Relaxed structures: HfTi2SiC4

Films of HfTi2SiC4 with (11-20) faces were cut to different thicknesses. Each has the bulk's composition, and bare surfaces. Indices refer to the conventional cell of the ordered crystal (P3m1). The in-plane lattice was held at the bulk's, and all atoms relaxed.

HfTi2SiC4 (P3m1), relaxed in HSE06:
{"group": "P3m1", "cell": {"a": 3.366, "c": 10.544}, "sites": [["C", "1a", 0, 0, 0.4935], ["C", "1a", 0, 0, 0.9855], ["C", "1b", "1/3", "2/3", 0.2693], ["C", "1c", "2/3", "1/3", 0.7416], ["Hf", "1a", 0, 0, 0.1959], ["Si", "1b", "1/3", "2/3", 0.4445], ["Ti", "1a", 0, 0, 0.6904], ["Ti", "1c", "2/3", "1/3", 0.9313]]}

The (11-20) surface of HfTi2SiC4 (P3m1), 5.0 Å film, relaxed in HSE06:
24
Lattice="10.5451 0 0 0 5.8301 0 0 0 16.3585" pbc="T T F"
C 7.764 0.861 6.419
Hf 8.251 2.936 6.352
Ti 0.74 4.827 6.53
C 5.425 2.83 6.644
Ti 3.407 2.922 6.574
C 10.403 3.101 6.568
C 2.68 4.701 6.558
Si 6.063 1.121 6.89
C 0.314 0.064 8.179
C 2.696 1.979 8.179
Ti 0.628 2.125 8.179
C 7.767 3.827 8.179
Si 5.905 3.866 8.179
Ti 3.143 5.785 8.179
C 5.313 5.755 8.179
Hf 8.614 5.793 8.179
Si 6.063 1.121 9.468
C 5.425 2.83 9.715
Ti 3.407 2.922 9.784
C 10.403 3.101 9.791
C 2.68 4.701 9.801
Ti 0.74 4.827 9.828
C 7.764 0.861 9.939
Hf 8.251 2.936 10.007

The (11-20) surface of HfTi2SiC4 (P3m1), 5.0 Å film, relaxed in PBEsol:
24
Lattice="10.4729 0 0 0 5.8175 0 0 0 16.3585" pbc="T T F"
C 7.737 0.837 6.428
Hf 8.161 2.932 6.358
C 2.65 4.686 6.547
Ti 0.711 4.837 6.505
C 5.43 2.829 6.628
Ti 3.396 2.905 6.573
C 10.305 3.101 6.574
Si 6.023 1.1 6.895
C 0.367 0.072 8.179
C 2.691 1.981 8.179
Ti 0.621 2.139 8.179
C 7.72 3.83 8.179
Si 5.85 3.87 8.179
C 5.248 5.736 8.179
Ti 3.073 5.767 8.179
Hf 8.597 5.776 8.179
Si 6.023 1.1 9.464
C 5.43 2.829 9.73
Ti 3.396 2.905 9.785
C 10.305 3.101 9.784
C 2.65 4.686 9.812
C 7.737 0.837 9.93
Ti 0.711 4.837 9.853
Hf 8.161 2.932 10

The (11-20) surface of HfTi2SiC4 (P3m1), 5.0 Å film, relaxed in r2SCAN:
24
Lattice="10.6032 0 0 0 5.8335 0 0 0 16.3585" pbc="T T F"
C 7.811 0.872 6.424
Hf 8.307 2.944 6.35
Ti 0.733 4.839 6.522
C 5.459 2.833 6.649
Ti 3.427 2.913 6.566
C 10.452 3.097 6.564
C 2.685 4.701 6.558
Si 6.101 1.124 6.889
C 0.287 0.06 8.179
C 2.709 1.973 8.179
Ti 0.629 2.115 8.179
C 7.815 3.832 8.179
Si 5.946 3.868 8.179
Ti 3.176 5.786 8.179
C 5.354 5.754 8.179
Hf 8.656 5.801 8.179
Si 6.101 1.124 9.47
C 5.459 2.833 9.709
Ti 3.427 2.913 9.793
C 10.452 3.097 9.795
C 2.685 4.701 9.801
Ti 0.733 4.839 9.837
C 7.811 0.872 9.935
Hf 8.307 2.944 10.008

The (11-20) surface of HfTi2SiC4 (P3m1), 6.7 Å film, relaxed in HSE06:
32
Lattice="10.5451 0 0 0 5.8301 0 0 0 18.0378" pbc="T T F"
C 7.72 0.864 6.422
Hf 8.173 2.936 6.39
Ti 3.456 2.928 6.538
Ti 0.734 4.809 6.516
C 10.345 3.108 6.589
C 2.678 4.684 6.588
C 5.466 2.836 6.722
Si 6.052 1.115 7.009
C 0.331 0.05 8.139
C 2.72 1.956 8.057
Ti 0.703 2.063 8.076
Hf 8.62 5.797 8.111
Si 5.882 3.896 8.217
C 7.749 3.854 8.228
Ti 3.139 5.795 8.175
C 5.277 5.782 8.224
C 7.749 0.939 9.81
Si 5.882 0.981 9.821
C 5.277 2.867 9.814
Ti 3.139 2.88 9.863
Hf 8.62 2.882 9.927
C 0.331 2.965 9.899
C 2.72 4.871 9.98
Ti 0.703 4.978 9.961
Si 6.052 4.03 11.029
C 5.466 5.751 11.316
C 10.345 0.193 11.449
C 2.678 1.769 11.449
Ti 3.456 0.013 11.5
Ti 0.734 1.893 11.521
Hf 8.173 0.021 11.648
C 7.72 3.779 11.616

The (11-20) surface of HfTi2SiC4 (P3m1), 6.7 Å film, relaxed in PBEsol:
32
Lattice="10.4729 0 0 0 5.8175 0 0 0 18.0378" pbc="T T F"
C 7.692 0.829 6.431
Hf 8.081 2.929 6.427
Ti 3.448 2.918 6.538
Ti 0.705 4.819 6.478
C 10.238 3.116 6.602
C 2.65 4.673 6.559
C 5.477 2.832 6.718
Si 6.013 1.086 7.017
C 0.399 0.051 8.13
C 2.708 1.962 8.059
Ti 0.693 2.075 8.072
Hf 8.609 5.776 8.114
Si 5.821 3.895 8.237
Ti 3.062 5.779 8.167
C 5.209 5.762 8.233
C 7.699 3.854 8.269
C 7.699 0.946 9.769
Si 5.821 0.987 9.801
C 5.209 2.853 9.805
Ti 3.062 2.871 9.871
Hf 8.609 2.867 9.924
C 0.399 2.96 9.908
C 2.708 4.871 9.979
Ti 0.693 4.984 9.966
Si 6.013 3.995 11.021
C 5.477 5.74 11.32
C 10.238 0.207 11.436
Ti 3.448 0.01 11.5
C 2.65 1.765 11.478
Hf 8.081 0.02 11.611
Ti 0.705 1.911 11.56
C 7.692 3.738 11.607

The (11-20) surface of HfTi2SiC4 (P3m1), 6.7 Å film, relaxed in r2SCAN:
32
Lattice="10.6032 0 0 0 5.8335 0 0 0 18.0378" pbc="T T F"
C 7.766 0.879 6.422
Hf 8.245 2.944 6.382
Ti 3.467 2.92 6.528
Ti 0.729 4.822 6.509
C 10.404 3.099 6.574
C 2.685 4.689 6.587
C 5.484 2.837 6.728
Si 6.087 1.119 6.995
C 0.294 0.045 8.139
C 2.73 1.948 8.064
Ti 0.698 2.057 8.078
Hf 8.658 5.807 8.112
Si 5.928 3.897 8.209
C 7.799 3.858 8.215
Ti 3.18 5.794 8.176
C 5.329 5.786 8.223
C 7.799 0.942 9.822
Si 5.928 0.98 9.829
C 5.329 2.869 9.814
Ti 3.18 2.877 9.862
Hf 8.658 2.89 9.926
C 0.294 2.962 9.899
C 2.73 4.865 9.974
Ti 0.698 4.974 9.96
Si 6.087 4.036 11.043
C 5.484 5.754 11.31
Ti 3.467 0.003 11.51
C 10.404 0.182 11.464
C 2.685 1.772 11.451
Ti 0.729 1.905 11.529
C 7.766 3.796 11.616
Hf 8.245 0.028 11.655

The (11-20) surface of HfTi2SiC4 (P3m1), 8.4 Å film, relaxed in HSE06:
40
Lattice="10.5451 0 0 0 5.8301 0 0 0 19.717" pbc="T T F"
Hf 8.206 2.951 6.332
C 7.686 0.907 6.403
Ti 3.427 2.918 6.548
Ti 0.737 4.799 6.494
C 10.37 3.081 6.558
C 2.68 4.696 6.551
C 5.396 2.845 6.769
Si 6.037 1.148 7.039
C 0.296 0.033 8.113
Ti 0.685 2.043 8.084
C 2.711 1.958 8.116
C 7.749 3.879 8.136
Ti 3.173 5.797 8.14
Hf 8.599 5.813 8.084
Si 5.892 3.894 8.264
C 5.308 5.788 8.278
C 7.782 0.887 9.859
Si 5.9 0.95 9.859
C 0.169 2.925 9.859
Ti 3.253 2.885 9.859
C 5.375 2.911 9.859
Hf 8.497 2.9 9.859
C 2.721 4.829 9.859
Ti 0.745 4.875 9.859
C 5.308 5.788 11.439
Si 5.892 3.894 11.453
C 0.296 0.033 11.604
Ti 0.685 2.043 11.633
C 2.711 1.958 11.601
C 7.749 3.879 11.581
Ti 3.173 5.797 11.577
Hf 8.599 5.813 11.633
Si 6.037 1.148 12.678
C 5.396 2.845 12.948
Ti 3.427 2.918 13.169
C 10.37 3.081 13.159
C 2.68 4.696 13.166
Ti 0.737 4.799 13.223
C 7.686 0.907 13.315
Hf 8.206 2.951 13.385

The (11-20) surface of HfTi2SiC4 (P3m1), 8.4 Å film, relaxed in PBEsol:
40
Lattice="10.4729 0 0 0 5.8175 0 0 0 19.717" pbc="T T F"
C 7.655 0.869 6.42
Hf 8.092 2.946 6.366
Ti 3.432 2.91 6.54
C 2.654 4.679 6.524
Ti 0.704 4.805 6.458
C 10.251 3.091 6.567
C 5.425 2.847 6.752
Si 5.996 1.119 7.052
C 0.35 0.041 8.098
C 2.706 1.961 8.101
Ti 0.679 2.055 8.067
Ti 3.105 5.782 8.127
Hf 8.579 5.796 8.101
C 7.699 3.88 8.18
Si 5.834 3.891 8.287
C 5.245 5.768 8.294
C 7.733 0.887 9.859
Si 5.839 0.954 9.859
C 0.224 2.911 9.859
Ti 3.189 2.875 9.859
C 5.311 2.893 9.859
Hf 8.487 2.884 9.859
C 2.697 4.826 9.859
Ti 0.73 4.875 9.859
Si 5.834 3.891 11.43
C 5.245 5.768 11.423
C 7.699 3.88 11.537
C 0.35 0.041 11.619
C 2.706 1.961 11.617
Ti 0.679 2.055 11.65
Ti 3.105 5.782 11.59
Hf 8.579 5.796 11.616
Si 5.996 1.119 12.665
C 5.425 2.847 12.965
C 10.251 3.091 13.15
Ti 3.432 2.91 13.177
C 2.654 4.679 13.193
C 7.655 0.869 13.297
Ti 0.704 4.805 13.259
Hf 8.092 2.946 13.351

The (11-20) surface of HfTi2SiC4 (P3m1), 8.4 Å film, relaxed in r2SCAN:
40
Lattice="10.6032 0 0 0 5.8335 0 0 0 19.717" pbc="T T F"
Hf 8.281 2.959 6.325
C 7.731 0.922 6.402
Ti 3.433 2.909 6.536
C 10.434 3.07 6.542
Ti 0.732 4.811 6.485
C 2.687 4.701 6.552
C 5.41 2.845 6.778
Si 6.07 1.153 7.025
C 0.265 0.027 8.113
Ti 0.679 2.036 8.087
C 2.72 1.952 8.122
C 7.798 3.885 8.124
Ti 3.21 5.799 8.142
Hf 8.638 5.823 8.084
Si 5.936 3.895 8.255
C 5.358 5.792 8.276
C 7.828 0.893 9.859
Si 5.947 0.953 9.859
C 0.137 2.928 9.859
Ti 3.291 2.881 9.859
C 5.431 2.916 9.859
Hf 8.535 2.909 9.859
C 2.735 4.825 9.859
Ti 0.739 4.875 9.859
C 5.358 5.792 11.441
Si 5.936 3.895 11.462
C 0.265 0.027 11.604
Ti 0.679 2.036 11.63
C 2.72 1.952 11.595
C 7.798 3.885 11.593
Ti 3.21 5.799 11.575
Hf 8.638 5.823 11.634
Si 6.07 1.153 12.692
C 5.41 2.845 12.939
Ti 3.433 2.909 13.181
C 10.434 3.07 13.175
C 2.687 4.701 13.166
Ti 0.732 4.811 13.232
C 7.731 0.922 13.315
Hf 8.281 2.959 13.392
